BiVO4 (P2/m)

The starting structure is that of SnO2 (Pnnm), with Sn replaced by equal parts of Bi and V in one ordered arrangement.

We optimised the atoms and lattice with plane-wave PBEsol in GPAW, keeping the symmetry. We then ran LAK (VASP) on the result. For comparison we relaxed it with the machine-learned potential MACE-MPA-0.

Computing times, on virtual CPUs of a shared server
Method | k-points | One run
PBEsol (GPAW) | 8×12×8 | 2.8 min on 8 CPUs
LAK (VASP) | 8×12×8 | not given
MACE-MPA-0 | n/a | under 1 s on 1 CPU
One run is the wall time to compute the 6-atom cell from scratch, at fixed geometry with those k-points, plus any analysis of its bands, orbitals and charges, which differs between methods.

A machine-learned potential finds that this structure, once disturbed, distorts and gains at least 191 meV per atom. The relaxed crystal lies within 0.1 Å of the higher symmetry Cmmm. In a test of crystals so near a higher symmetry, about one in twenty had stopped over 1 meV per atom short of its minimum. The density of states is a broadened average over interpolated bands, and can be 20% or more from the value at the Fermi level itself. The orbitals' densities at the program's own Fermi level add up to more than the PBEsol density of states. Two such values in three are over 10% too low, and some by half. Spin-orbit coupling is left out of the properties listed below, though the crystal holds Bi.

Property | Method and value
Band gap (eV) | PBEsol gives 0.00, LAK gives 0.15
Formation energy (eV/atom) | PBEsol gives −1.651
Volume per atom (Å³) | PBEsol gives 12.69, MACE-MPA-0 gives 12.91
Bulk modulus (GPa) | MACE-MPA-0 gives 164
Density of states at E_F (states/eV per atom) | PBEsol gives 0.13
Shear modulus (GPa) | MACE-MPA-0 gives 70
Debye temperature from elasticity (K) | MACE-MPA-0 gives 451
Highest phonon at Γ (cm⁻¹) | MACE-MPA-0 gives 534

It has no band gap in PBEsol, and the states at the Fermi level are mainly V d and O p. Local-orbital PBE in the program CP2K disagrees on the shear modulus, giving 50 GPa.

A sample of this composition has been made, with a cell that fits C2/c (quoted by Mohamed et al., 2019).

At 0 K, local-orbital PBE in the program CP2K finds it unstable, with imaginary vibration at the zone centre (down to 438i cm⁻¹).

{"space_group": "P2/m (No. 10)", "abc_angstrom": [4.943, 3.108, 4.956], "angles": [90, 90.52, 90], "sites": [["O", "2m", 0.3256, 0, 0.671], ["O", "2n", 0.2408, 0.5, 0.237], ["V", "1h", 0.5, 0.5, 0.5], ["Bi", "1a", 0, 0, 0]]}